Relaxed structures: Hf2Zr3TiN6

Biaxial strain was applied to Hf2Zr3TiN6 in the (0001) plane. Positive strain is tensile. The atoms and the rest of the lattice relaxed, so that the only stress is the imposed one.

Hf2Zr3TiN6 (P3m1), -1.2% biaxial strain in the (0001) plane, relaxed in PBEsol (VASP):
{"group": "P3m1", "cell": {"a": 3.131, "c": 15.687}, "sites": [["Hf", "1a", 0, 0, 0.7506], ["Hf", "1c", "2/3", "1/3", 0.0905], ["N", "1a", 0, 0, 0.0095], ["N", "1a", 0, 0, 0.4941], ["N", "1b", "1/3", "2/3", 0.1721], ["N", "1b", "1/3", "2/3", 0.669], ["N", "1c", "2/3", "1/3", 0.323], ["N", "1c", "2/3", "1/3", 0.8318], ["Ti", "1a", 0, 0, 0.25], ["Zr", "1b", "1/3", "2/3", 0.4085], ["Zr", "1b", "1/3", "2/3", 0.9207], ["Zr", "1c", "2/3", "1/3", 0.5802]]}

Hf2Zr3TiN6 (P3m1), -2.4% biaxial strain in the (0001) plane, relaxed in PBEsol (VASP):
{"group": "P3m1", "cell": {"a": 3.093, "c": 15.841}, "sites": [["Hf", "1a", 0, 0, 0.7505], ["Hf", "1c", "2/3", "1/3", 0.0906], ["N", "1a", 0, 0, 0.0096], ["N", "1a", 0, 0, 0.494], ["N", "1b", "1/3", "2/3", 0.1725], ["N", "1b", "1/3", "2/3", 0.6691], ["N", "1c", "2/3", "1/3", 0.3226], ["N", "1c", "2/3", "1/3", 0.8318], ["Ti", "1a", 0, 0, 0.2498], ["Zr", "1b", "1/3", "2/3", 0.4085], ["Zr", "1b", "1/3", "2/3", 0.9207], ["Zr", "1c", "2/3", "1/3", 0.5802]]}

Hf2Zr3TiN6 (P3m1), -3.6% biaxial strain in the (0001) plane, relaxed in PBEsol (VASP):
{"group": "P3m1", "cell": {"a": 3.055, "c": 15.995}, "sites": [["Hf", "1a", 0, 0, 0.7505], ["Hf", "1c", "2/3", "1/3", 0.0905], ["N", "1a", 0, 0, 0.0097], ["N", "1a", 0, 0, 0.4939], ["N", "1b", "1/3", "2/3", 0.1728], ["N", "1b", "1/3", "2/3", 0.6691], ["N", "1c", "2/3", "1/3", 0.3223], ["N", "1c", "2/3", "1/3", 0.8318], ["Ti", "1a", 0, 0, 0.2498], ["Zr", "1b", "1/3", "2/3", 0.4086], ["Zr", "1b", "1/3", "2/3", 0.9207], ["Zr", "1c", "2/3", "1/3", 0.5803]]}

Hf2Zr3TiN6 (P3m1), -3.6% biaxial strain in the (0001) plane, other dimensions held, relaxed in PBEsol (VASP):
{"group": "P3m1", "cell": {"a": 3.055, "c": 15.526}, "sites": [["Hf", "1a", 0, 0, 0.7506], ["Hf", "1c", "2/3", "1/3", 0.0908], ["N", "1a", 0, 0, 0.0093], ["N", "1a", 0, 0, 0.4939], ["N", "1b", "1/3", "2/3", 0.1733], ["N", "1b", "1/3", "2/3", 0.6686], ["N", "1c", "2/3", "1/3", 0.3222], ["N", "1c", "2/3", "1/3", 0.8323], ["Ti", "1a", 0, 0, 0.2497], ["Zr", "1b", "1/3", "2/3", 0.4083], ["Zr", "1b", "1/3", "2/3", 0.9209], ["Zr", "1c", "2/3", "1/3", 0.5801]]}
